Relaxed structures: MgPtNiZn

In MgPtNiZn, every Mg atom was replaced by Al, Ag or Cd. Each began in the structure of MgPtNiZn, and the atoms and the lattice relaxed within its symmetry.

MgPtNiZn (I-4m2), relaxed in PBEsol (our DFT code):
{"group": "I-4m2", "cell": {"a": 3.94, "c": 6.985}, "sites": [["Mg", "2a", 0, 0, 0], ["Ni", "2d", 0, 0.5, 0.75], ["Pt", "2c", 0, 0.5, 0.25], ["Zn", "2b", 0, 0, 0.5]]}

MgPtNiZn (I-4m2), relaxed in AM05 (SIESTA):
{"group": "I-4m2", "cell": {"a": 3.972, "c": 6.86}, "sites": [["Mg", "2a", 0, 0, 0], ["Ni", "2d", 0, 0.5, 0.75], ["Pt", "2c", 0, 0.5, 0.25], ["Zn", "2b", 0, 0, 0.5]]}

AlPtNiZn (I-4m2), relaxed in PBEsol (our DFT code):
{"group": "I-4m2", "cell": {"a": 3.857, "c": 6.947}, "sites": [["Al", "2a", 0, 0, 0], ["Ni", "2d", 0, 0.5, 0.75], ["Pt", "2c", 0, 0.5, 0.25], ["Zn", "2b", 0, 0, 0.5]]}

AlPtNiZn (I-4m2), relaxed in AM05 (SIESTA):
{"group": "I-4m2", "cell": {"a": 3.854, "c": 6.938}, "sites": [["Al", "2a", 0, 0, 0], ["Ni", "2d", 0, 0.5, 0.75], ["Pt", "2c", 0, 0.5, 0.25], ["Zn", "2b", 0, 0, 0.5]]}

AgPtNiZn (I-4m2), relaxed in PBEsol (our DFT code):
{"group": "I-4m2", "cell": {"a": 3.809, "c": 7.601}, "sites": [["Ag", "2a", 0, 0, 0], ["Ni", "2d", 0, 0.5, 0.75], ["Pt", "2c", 0, 0.5, 0.25], ["Zn", "2b", 0, 0, 0.5]]}

AgPtNiZn (I-4m2), relaxed in AM05 (SIESTA):
{"group": "I-4m2", "cell": {"a": 3.809, "c": 7.586}, "sites": [["Ag", "2a", 0, 0, 0], ["Ni", "2d", 0, 0.5, 0.75], ["Pt", "2c", 0, 0.5, 0.25], ["Zn", "2b", 0, 0, 0.5]]}

CdPtNiZn (I-4m2), relaxed in PBEsol (our DFT code):
{"group": "I-4m2", "cell": {"a": 3.954, "c": 7.31}, "sites": [["Cd", "2a", 0, 0, 0], ["Ni", "2d", 0, 0.5, 0.75], ["Pt", "2c", 0, 0.5, 0.25], ["Zn", "2b", 0, 0, 0.5]]}

CdPtNiZn (I-4m2), relaxed in AM05 (SIESTA):
{"group": "I-4m2", "cell": {"a": 3.963, "c": 7.26}, "sites": [["Cd", "2a", 0, 0, 0], ["Ni", "2d", 0, 0.5, 0.75], ["Pt", "2c", 0, 0.5, 0.25], ["Zn", "2b", 0, 0, 0.5]]}

AgPtNiZn (I-4m2), held on the lattice of MgPtNiZn, spin-polarized, relaxed in r2SCAN (our DFT code):
{"group": "I-4m2", "cell": {"a": 3.989, "c": 6.878}, "sites": [["Ag", "2a", 0, 0, 0], ["Ni", "2d", 0, 0.5, 0.75], ["Pt", "2c", 0, 0.5, 0.25], ["Zn", "2b", 0, 0, 0.5]]}

AgPtNiZn (I-4m2), held on the lattice of MgPtNiZn, spin-polarized, relaxed in PBEsol (our DFT code):
{"group": "I-4m2", "cell": {"a": 3.94, "c": 6.985}, "sites": [["Ag", "2a", 0, 0, 0], ["Ni", "2d", 0, 0.5, 0.75], ["Pt", "2c", 0, 0.5, 0.25], ["Zn", "2b", 0, 0, 0.5]]}

AgPtNiZn (I-4m2), held on the lattice of MgPtNiZn, spin-polarized, relaxed in AM05 (SIESTA):
{"group": "I-4m2", "cell": {"a": 3.972, "c": 6.86}, "sites": [["Ag", "2a", 0, 0, 0], ["Ni", "2d", 0, 0.5, 0.75], ["Pt", "2c", 0, 0.5, 0.25], ["Zn", "2b", 0, 0, 0.5]]}
